Tetragonal NaKCoF4 from first principles

NaKCoF4 was modelled from RbKMnF4 (I4mm; itself made from Rb2MnF4 by substitution) by replacing Rb by Na, then replacing Mn by Co.

Method
GPAW relaxed the cell in PBEsol, with GPAW's PBE PAW data sets, plane waves to 650 eV, Gaussian smearing of 0.1 eV. A copy was also relaxed with the machine-learned potential PET-OMat-S.

Computing times, on virtual CPUs of a shared server
Method | k-points | One run
PBEsol (GPAW) | 8×8×8 | 2.9 min on 8 CPUs
PET-OMat-S | n/a | under 1 s on 1 CPU
One run is the wall time to compute the 7-atom cell from scratch, at fixed geometry with those k-points, plus any analysis of its bands, orbitals and charges, which differs between methods.

A machine-learned potential finds that this structure, once disturbed, distorts and gains at least 13 meV per atom. The density of states is a broadened average over interpolated bands, and can be 20% or more from the value at the Fermi level itself. PBEsol often misses the gap of magnetic compounds like this one. The spins were started parallel, and another order may lie lower.

Structure
data_NaKCoF4
_symmetry_space_group_name_H-M 'I4mm'
_symmetry_Int_Tables_number 107
_cell_length_a 3.982
_cell_length_b 3.982
_cell_length_c 12.45
_cell_angle_alpha 90
_cell_angle_beta 90
_cell_angle_gamma 90
loop_
_atom_site_label
_atom_site_fract_x
_atom_site_fract_y
_atom_site_fract_z
F1 0 0 0.8334
F2 0 0 0.1589
F3 0 0.5 0.0051
K1 0 0 0.3546
Co1 0 0 0.999
Na1 0 0 0.6438

Properties
Property | Method and value
Formation energy (eV/atom) | PBEsol gives −2.233
Spin moment per atom (μB) | PBEsol gives 0.43
Volume per atom (Å³) | PBEsol gives 14.10, PET-OMat-S gives 14.96
Density of states at E_F (states/eV per atom) | PBEsol gives 0.68

It has no band gap in PBEsol, and the states at the Fermi level are mainly Co d.

Stability
At 0 K, PET-OMat-S finds it unstable, with imaginary vibration at the zone centre (down to 78i cm⁻¹).